Relaxed structures: NpMo6Se8

In NpMo6Se8, one Mo atom in 12 was replaced by V, Nb or Ta. All runs used one cell of 30 atoms, in which the atoms and the lattice relaxed.

NpMo6Se8 (R-3), spin-polarized, relaxed in PBEsol:
{"group": "R-3", "cell": {"a": 9.254, "c": 11.846}, "sites": [["Mo", "18f", 0.0194, 0.8441, 0.4051], ["Np", "3a", 0, 0, 0], ["Se", "6c", 0, 0, 0.2389], ["Se", "18f", 0.0115, 0.3808, 0.7518]]}

V substituting for Mo in NpMo6Se8 (R-3), 1 in 12, spin-polarized, relaxed in PBEsol:
30
Lattice="-9.1978 0.0075 -0.0015 -4.6056 8.0154 -0.0178 0.0031 -5.3245 -7.8859" pbc="T T T"
Mo -7.672 -0.136 -7.055
Mo -9.837 1.42 -7.05
Mo -10.101 -1.235 -7.049
Se -8.032 -2.745 -6.881
Se -2.982 0.379 -6.873
Se -7.417 2.413 -6.913
Se -4.562 -2.723 -6.798
Se -4.621 2.702 -5.078
Se -1.81 -2.367 -4.957
Se -6.224 -0.359 -4.97
Se -10.356 2.782 -4.964
Mo -8.563 -1.386 -4.801
Mo -10.731 0.172 -4.794
Mo -8.297 1.271 -4.809
Np -4.597 -2.641 -3.951
Mo -5.501 1.449 -3.098
Mo -3.087 2.519 -3.105
Mo -5.236 4.1 -3.115
Se -11.997 5.073 -2.957
Se -3.443 -0.068 -2.868
Se -7.571 3.082 -2.945
Se -9.184 0.023 -2.834
Se -9.214 5.342 -1.133
Se -6.367 0.301 -0.989
Se -10.862 2.269 -1.021
Se -5.754 5.45 -1.037
Mo -6.114 2.84 -0.867
Mo -3.707 3.913 -0.863
V -3.968 1.27 -0.838
Np -9.193 0.014 -0.007

Nb substituting for Mo in NpMo6Se8 (R-3), 1 in 12, spin-polarized, relaxed in PBEsol:
30
Lattice="-9.2298 0.0029 0.0087 -4.6174 8.0349 -0.0084 0.009 -5.3433 -7.9194" pbc="T T T"
Mo -10.118 -1.238 -7.07
Mo -7.689 -0.156 -7.056
Mo -9.845 1.42 -7.062
Se -8.058 -2.761 -6.89
Se -2.963 0.391 -6.919
Se -7.393 2.377 -6.855
Se -4.6 -2.655 -6.781
Se -4.634 2.704 -5.088
Se -1.808 -2.384 -4.991
Se -6.26 -0.377 -4.96
Se -10.377 2.774 -4.971
Mo -8.599 -1.405 -4.807
Mo -10.76 0.158 -4.822
Mo -8.326 1.248 -4.794
Np -4.612 -2.664 -3.954
Mo -5.532 1.45 -3.115
Mo -3.087 2.53 -3.134
Mo -5.25 4.098 -3.113
Se -3.455 -0.084 -2.977
Se -12.039 5.073 -2.955
Se -7.593 3.081 -2.941
Se -9.244 -0.004 -2.837
Se -10.829 2.316 -1.059
Se -9.225 5.371 -1.114
Se -6.444 0.3 -0.999
Se -5.772 5.455 -1.028
Mo -6.147 2.855 -0.857
Mo -3.712 3.939 -0.863
Nb -3.956 1.22 -0.805
Np -0.018 0.021 -0.005

Ta substituting for Mo in NpMo6Se8 (R-3), 1 in 12, spin-polarized, relaxed in PBEsol:
30
Lattice="-9.2275 0.0048 0.0081 -4.6179 8.0415 -0.0092 0.0096 -5.3465 -7.9185" pbc="T T T"
Mo -10.116 -1.237 -7.066
Mo -7.688 -0.155 -7.057
Mo -9.845 1.422 -7.064
Se -8.056 -2.76 -6.892
Se -2.965 0.39 -6.915
Se -7.394 2.381 -6.866
Se -4.595 -2.665 -6.78
Se -4.638 2.713 -5.089
Se -1.81 -2.379 -4.985
Se -6.255 -0.375 -4.96
Se -10.376 2.777 -4.973
Mo -8.595 -1.401 -4.808
Mo -10.757 0.162 -4.82
Mo -8.324 1.253 -4.798
Np -9.232 5.371 -3.96
Mo -5.531 1.457 -3.117
Mo -3.09 2.533 -3.135
Mo -5.252 4.105 -3.115
Se -3.453 -0.086 -2.96
Se -12.039 5.078 -2.96
Se -7.592 3.087 -2.946
Se -9.235 0 -2.838
Se -10.829 2.312 -1.058
Se -9.227 5.371 -1.115
Se -6.433 0.302 -0.996
Se -5.772 5.46 -1.032
Mo -6.147 2.861 -0.861
Mo -3.713 3.947 -0.865
Ta -3.955 1.225 -0.801
Np -0.015 0.016 -0.006
